Computed properties of CaIrGaMg (R3m)

This crystal was modelled from CaIrGaAl (R3m) by replacing Al by Mg.

Structure relaxed by r2SCAN in our DFT code. Relaxed separately: PBEsol (our DFT code).

Computing times, on virtual CPUs of a shared Intel Xeon server
Method | k-points | One run
r2SCAN (our DFT code) | 11×11×11 | 2.2 min on 1 CPU
PBEsol (our DFT code) | 11×11×11 | 90 s on 1 CPU
r2SCAN+rVV10 (VASP) | 11×11×11 | not given
HSE06 (our DFT code) | 9×9×9 | 1.9 min on 6 CPUs
One run is the wall time to compute the 4-atom cell from scratch, at fixed geometry with those k-points, plus any analysis of its bands, orbitals and charges, which differs between methods.

The plasma energy is the unscreened one, from the bands' slopes on the Fermi surface, which was sampled on a fine grid of its own, and not on the k-mesh. It is not the plasmon's energy, which is shifted by transitions between bands. Among metals that have been measured, Drude fits to optical data mostly come within 10% of such values for simple and noble metals. They are up to about 40% lower for transition metals and their compounds, and lower still for strongly correlated ones. The mean over directions is a root mean square, and can be far from the value in any one direction: here the values in the basal plane and along c differ by a factor of up to 2.1. Spin-orbit coupling can matter with Ir: in tests on metals with 5d elements, it lowered the plasma energy by 5% typically and 17% at most. The product ρλ of resistivity and mean free path follows from the Fermi surface alone, which was sampled on a fine grid of its own, and not on the k-mesh. It assumes one mean free path λ for all electrons, and gives neither ρ nor λ by itself. The smaller it is, the less resistivity a thin film's or wire's surfaces add. As a guide to real films it is rough: among metals that have been measured, fits to resistivity against thickness match it for some, and are larger for most, at times tenfold. The mean over directions is a harmonic one, and can be far from the value in any one direction: here the values in the basal plane and along c differ by a factor of up to 2.7. Spin-orbit coupling can matter with Ir: in tests on W and Pt, it raised ρλ by 10 to 25%.

Formation energy (eV/atom): r2SCAN gives −0.408, PBEsol gives −0.315
Volume per atom (Å³): r2SCAN gives 22.24, PBEsol gives 21.76
Drude plasma energy (mean over directions), in eV: r2SCAN gives 4.46, PBEsol gives 4.39
Resistivity times mean free path, ρλ (mean over directions), in 10⁻¹⁶ Ω m²: r2SCAN gives 14.4, PBEsol gives 14.2

It has no band gap in r2SCAN. It has none in HSE06 either.

At 0 K, PBEsol finds an imaginary vibration in a supercell of 256 atoms, which may only come from too few k-points.

The crystal is trigonal (R3m). Its primitive cell in POSCAR format:
CaIrGaMg
1.0
-4.4533 0 0
2.2267 -3.8567 0
2.2267 1.2856 5.1786
Mg Ca Ga Ir
1 1 1 1
Direct
0.9452 0.4726 0.4178
0.9932 0.9966 0.9897
0.3822 0.1911 0.5733
0.6277 0.8138 0.4415